Relaxed structures: BaHgGeSe4

Shear strain was applied to BaHgGeSe4 between [001] and [010]. The strain is the decrease of the right angle between them, in hundredths of a radian. Only the atoms relaxed in the strained cells.

BaHgGeSe4 (Ama2), relaxed in r2SCAN (VASP):
{"group": "Ama2", "cell": {"a": 11.386, "b": 11.16, "c": 6.77}, "sites": [["Ba", "4a", 0, 0, 0.0013], ["Ge", "4b", 0.25, 0.2832, 0.0198], ["Hg", "4b", 0.25, 0.1667, 0.5667], ["Se", "4b", 0.25, 0.0996, 0.2038], ["Se", "4b", 0.25, 0.4369, 0.2527], ["Se", "8c", 0.0847, 0.2704, 0.8062]]}

BaHgGeSe4 (Ama2), +1.8% shear strain between [001] and [010], relaxed in r2SCAN (VASP):
{"group": "Pm", "cell": {"a": 6.472, "b": 11.384, "c": 6.577, "beta": 117.48}, "sites": [["Ba", "2c", 0.999, 0.2497, 0.9984], ["Ge", "1a", 0.263, 0, 0.6963], ["Ge", "1b", 0.6978, 0.5, 0.2641], ["Hg", "1a", 0.6, 0, 0.2648], ["Hg", "1b", 0.2687, 0.5, 0.5998], ["Se", "1a", 0.1832, 0, 0.3123], ["Se", "1a", 0.8921, 0, 0.6942], ["Se", "1b", 0.3085, 0.5, 0.1854], ["Se", "1b", 0.6989, 0.5, 0.8993], ["Se", "2c", 0.4646, 0.1649, 0.9232], ["Se", "2c", 0.9236, 0.3343, 0.4636]]}

BaHgGeSe4 (Ama2), +1.8% shear strain between [001] and [010], relaxed in PBE (VASP):
{"group": "Pm", "cell": {"a": 6.524, "b": 11.533, "c": 6.629, "beta": 117.73}, "sites": [["Ba", "2c", 0.9977, 0.2497, 0.9973], ["Ge", "1a", 0.263, 0, 0.6994], ["Ge", "1b", 0.7004, 0.5, 0.2637], ["Hg", "1a", 0.5893, 0, 0.2694], ["Hg", "1b", 0.2734, 0.5, 0.5891], ["Se", "1a", 0.1757, 0, 0.3101], ["Se", "1a", 0.8923, 0, 0.7001], ["Se", "1b", 0.3059, 0.5, 0.1773], ["Se", "1b", 0.7047, 0.5, 0.899], ["Se", "2c", 0.465, 0.1648, 0.9283], ["Se", "2c", 0.9283, 0.3344, 0.4635]]}

BaHgGeSe4 (Ama2), +3.6% shear strain between [001] and [010], relaxed in r2SCAN (VASP):
{"group": "Pm", "cell": {"a": 6.421, "b": 11.384, "c": 6.629, "beta": 117.49}, "sites": [["Ba", "2c", 0.9996, 0.2494, 0.9983], ["Ge", "1a", 0.262, 0, 0.6951], ["Ge", "1b", 0.6988, 0.5, 0.2653], ["Hg", "1a", 0.6007, 0, 0.2622], ["Hg", "1b", 0.2707, 0.5, 0.6003], ["Se", "1a", 0.182, 0, 0.3137], ["Se", "1a", 0.888, 0, 0.6912], ["Se", "1b", 0.3069, 0.5, 0.187], ["Se", "1b", 0.7011, 0.5, 0.9032], ["Se", "2c", 0.4648, 0.1645, 0.9225], ["Se", "2c", 0.9238, 0.3338, 0.4634]]}

BaHgGeSe4 (Ama2), +3.6% shear strain between [001] and [010], relaxed in PBE (VASP):
{"group": "Pm", "cell": {"a": 6.472, "b": 11.533, "c": 6.682, "beta": 117.74}, "sites": [["Ba", "2c", 0.9982, 0.2493, 0.9974], ["Ge", "1a", 0.2625, 0, 0.6987], ["Ge", "1b", 0.7011, 0.5, 0.2643], ["Hg", "1a", 0.5897, 0, 0.2671], ["Hg", "1b", 0.2753, 0.5, 0.5894], ["Se", "1a", 0.1749, 0, 0.3121], ["Se", "1a", 0.8885, 0, 0.6975], ["Se", "1b", 0.3038, 0.5, 0.1785], ["Se", "1b", 0.7068, 0.5, 0.9023], ["Se", "2c", 0.4654, 0.1645, 0.928], ["Se", "2c", 0.9283, 0.3339, 0.4629]]}

BaHgGeSe4 (Ama2), +5.4% shear strain between [001] and [010], relaxed in r2SCAN (VASP):
{"group": "Pm", "cell": {"a": 6.369, "b": 11.384, "c": 6.681, "beta": 117.51}, "sites": [["Ba", "2c", 0.0003, 0.249, 0.9985], ["Ge", "1a", 0.2608, 0, 0.6942], ["Ge", "1b", 0.6997, 0.5, 0.2662], ["Hg", "1a", 0.6016, 0, 0.2598], ["Hg", "1b", 0.2728, 0.5, 0.6006], ["Se", "1a", 0.181, 0, 0.3155], ["Se", "1a", 0.8837, 0, 0.6883], ["Se", "1b", 0.3053, 0.5, 0.1886], ["Se", "1b", 0.7032, 0.5, 0.9067], ["Se", "2c", 0.4648, 0.1641, 0.9219], ["Se", "2c", 0.9241, 0.3333, 0.4629]]}

BaHgGeSe4 (Ama2), +5.4% shear strain between [001] and [010], relaxed in PBE (VASP):
{"group": "Pm", "cell": {"a": 6.42, "b": 11.533, "c": 6.734, "beta": 117.76}, "sites": [["Ba", "2c", 0.9988, 0.249, 0.9977], ["Ge", "1a", 0.2617, 0, 0.6982], ["Ge", "1b", 0.7019, 0.5, 0.2646], ["Hg", "1a", 0.5902, 0, 0.265], ["Hg", "1b", 0.2773, 0.5, 0.5896], ["Se", "1a", 0.1741, 0, 0.3144], ["Se", "1a", 0.8845, 0, 0.6949], ["Se", "1b", 0.302, 0.5, 0.1795], ["Se", "1b", 0.7088, 0.5, 0.9053], ["Se", "2c", 0.4657, 0.1641, 0.9279], ["Se", "2c", 0.9284, 0.3335, 0.462]]}
